Relaxed structures: Pb3ZrTiSnO9

Biaxial strain was applied to Pb3ZrTiSnO9 in the (010) plane. Positive strain is tensile. Indices refer to the conventional cell of the ordered crystal (Cm). The atoms and the rest of the lattice relaxed, so that the only stress is the imposed one.

Pb3ZrTiSnO9 (Cm), -0.5% biaxial strain in the (010) plane, relaxed in r2SCAN (VASP):
{"group": "Cm", "cell": {"a": 10.098, "b": 5.748, "c": 7.05, "beta": 91.61}, "sites": [["O", "2a", 0.1658, 0, 0.3546], ["O", "2a", 0.3262, 0.5, 0.6613], ["O", "2a", 0.4959, 0, 0.0287], ["O", "4b", 0.0786, 0.2384, 0.6659], ["O", "4b", 0.2566, 0.2566, 0.0023], ["O", "4b", 0.4222, 0.2555, 0.3401], ["Pb", "2a", 0.1255, 0.5, 0.3628], ["Pb", "2a", 0.2814, 0, 0.6651], ["Pb", "2a", 0.4615, 0.5, 0.0466], ["Sn", "2a", 0.3197, 0, 0.1806], ["Ti", "2a", 0.4738, 0.5, 0.523], ["Zr", "2a", 0.145, 0.5, 0.8509]]}

Pb3ZrTiSnO9 (Cm), -0.5% biaxial strain in the (010) plane, relaxed in PBEsol (VASP):
{"group": "Cm", "cell": {"a": 10.059, "b": 5.726, "c": 7.021, "beta": 91.62}, "sites": [["O", "2a", 0.1638, 0, 0.3537], ["O", "2a", 0.3243, 0.5, 0.6604], ["O", "2a", 0.4975, 0, 0.0305], ["O", "4b", 0.0774, 0.238, 0.6666], ["O", "4b", 0.258, 0.2559, 0.9989], ["O", "4b", 0.4222, 0.2562, 0.3406], ["Pb", "2a", 0.1258, 0.5, 0.3629], ["Pb", "2a", 0.2817, 0, 0.6678], ["Pb", "2a", 0.4636, 0.5, 0.0481], ["Sn", "2a", 0.3195, 0, 0.1811], ["Ti", "2a", 0.473, 0.5, 0.5238], ["Zr", "2a", 0.1454, 0.5, 0.8497]]}

Pb3ZrTiSnO9 (Cm), -1% biaxial strain in the (010) plane, relaxed in r2SCAN (VASP):
{"group": "Cm", "cell": {"a": 10.047, "b": 5.767, "c": 7.015, "beta": 91.61}, "sites": [["O", "2a", 0.1643, 0, 0.3545], ["O", "2a", 0.3262, 0.5, 0.662], ["O", "2a", 0.4958, 0, 0.0289], ["O", "4b", 0.0786, 0.2379, 0.6664], ["O", "4b", 0.2564, 0.2563, 0.0023], ["O", "4b", 0.4216, 0.2554, 0.3404], ["Pb", "2a", 0.1264, 0.5, 0.3616], ["Pb", "2a", 0.2825, 0, 0.667], ["Pb", "2a", 0.4622, 0.5, 0.0453], ["Sn", "2a", 0.3195, 0, 0.1809], ["Ti", "2a", 0.4745, 0.5, 0.522], ["Zr", "2a", 0.1453, 0.5, 0.8497]]}

Pb3ZrTiSnO9 (Cm), -1% biaxial strain in the (010) plane, relaxed in PBEsol (VASP):
{"group": "Cm", "cell": {"a": 10.009, "b": 5.746, "c": 6.986, "beta": 91.62}, "sites": [["O", "2a", 0.1623, 0, 0.3535], ["O", "2a", 0.3244, 0.5, 0.661], ["O", "2a", 0.4973, 0, 0.0306], ["O", "4b", 0.0775, 0.2376, 0.667], ["O", "4b", 0.2578, 0.2557, 0.999], ["O", "4b", 0.4215, 0.2561, 0.3408], ["Pb", "2a", 0.1267, 0.5, 0.3619], ["Pb", "2a", 0.2829, 0, 0.6698], ["Pb", "2a", 0.4642, 0.5, 0.0468], ["Sn", "2a", 0.3192, 0, 0.1815], ["Ti", "2a", 0.4738, 0.5, 0.5227], ["Zr", "2a", 0.1457, 0.5, 0.8486]]}

Pb3ZrTiSnO9 (Cm), -1.5% biaxial strain in the (010) plane, relaxed in r2SCAN (VASP):
{"group": "Cm", "cell": {"a": 9.996, "b": 5.787, "c": 6.979, "beta": 91.61}, "sites": [["O", "2a", 0.0043, 0.5, 0.9709], ["O", "2a", 0.1737, 0, 0.3372], ["O", "2a", 0.3372, 0.5, 0.6456], ["O", "4b", 0.0791, 0.2447, 0.6592], ["O", "4b", 0.2438, 0.2439, 0.9975], ["O", "4b", 0.4214, 0.2627, 0.3331], ["Pb", "2a", 0.0372, 0, 0.9562], ["Pb", "2a", 0.2165, 0.5, 0.3311], ["Pb", "2a", 0.3727, 0, 0.6397], ["Sn", "2a", 0.1807, 0.5, 0.8187], ["Ti", "2a", 0.0248, 0, 0.479], ["Zr", "2a", 0.3543, 0, 0.1515]]}

Pb3ZrTiSnO9 (Cm), -1.5% biaxial strain in the (010) plane, relaxed in PBEsol (VASP):
{"group": "Cm", "cell": {"a": 9.958, "b": 5.767, "c": 6.951, "beta": 91.62}, "sites": [["O", "2a", 0.0029, 0.5, 0.9694], ["O", "2a", 0.1754, 0, 0.3383], ["O", "2a", 0.3392, 0.5, 0.6466], ["O", "4b", 0.0792, 0.2441, 0.6588], ["O", "4b", 0.2426, 0.2445, 0.0007], ["O", "4b", 0.4225, 0.2629, 0.3326], ["Pb", "2a", 0.0352, 0, 0.9548], ["Pb", "2a", 0.216, 0.5, 0.3283], ["Pb", "2a", 0.3724, 0, 0.6393], ["Sn", "2a", 0.181, 0.5, 0.8181], ["Ti", "2a", 0.0255, 0, 0.4784], ["Zr", "2a", 0.3541, 0, 0.1525]]}

Pb3ZrTiSnO9 (Cm), -1.5% biaxial strain in the (010) plane, other dimensions held, relaxed in r2SCAN (VASP):
{"group": "Cm", "cell": {"a": 9.996, "b": 5.729, "c": 6.979, "beta": 91.61}, "sites": [["O", "2a", 0.162, 0, 0.3537], ["O", "2a", 0.3257, 0.5, 0.6626], ["O", "2a", 0.4957, 0, 0.0295], ["O", "4b", 0.0781, 0.2378, 0.6664], ["O", "4b", 0.2565, 0.2551, 0.0014], ["O", "4b", 0.4204, 0.2552, 0.3408], ["Pb", "2a", 0.1282, 0.5, 0.3613], ["Pb", "2a", 0.2848, 0, 0.67], ["Pb", "2a", 0.464, 0.5, 0.0434], ["Sn", "2a", 0.3191, 0, 0.1822], ["Ti", "2a", 0.475, 0.5, 0.5212], ["Zr", "2a", 0.1455, 0.5, 0.8492]]}

Pb3ZrTiSnO9 (Cm), -1.5% biaxial strain in the (010) plane, other dimensions held, relaxed in PBEsol (VASP):
{"group": "Cm", "cell": {"a": 9.958, "b": 5.706, "c": 6.951, "beta": 91.62}, "sites": [["O", "2a", 0.1597, 0, 0.3524], ["O", "2a", 0.3238, 0.5, 0.6615], ["O", "2a", 0.4971, 0, 0.0311], ["O", "4b", 0.077, 0.2376, 0.6669], ["O", "4b", 0.2579, 0.2543, 0.998], ["O", "4b", 0.4203, 0.2559, 0.3413], ["Pb", "2a", 0.1284, 0.5, 0.3618], ["Pb", "2a", 0.2854, 0, 0.6729], ["Pb", "2a", 0.4662, 0.5, 0.0452], ["Sn", "2a", 0.3188, 0, 0.1829], ["Ti", "2a", 0.4742, 0.5, 0.522], ["Zr", "2a", 0.1457, 0.5, 0.8482]]}
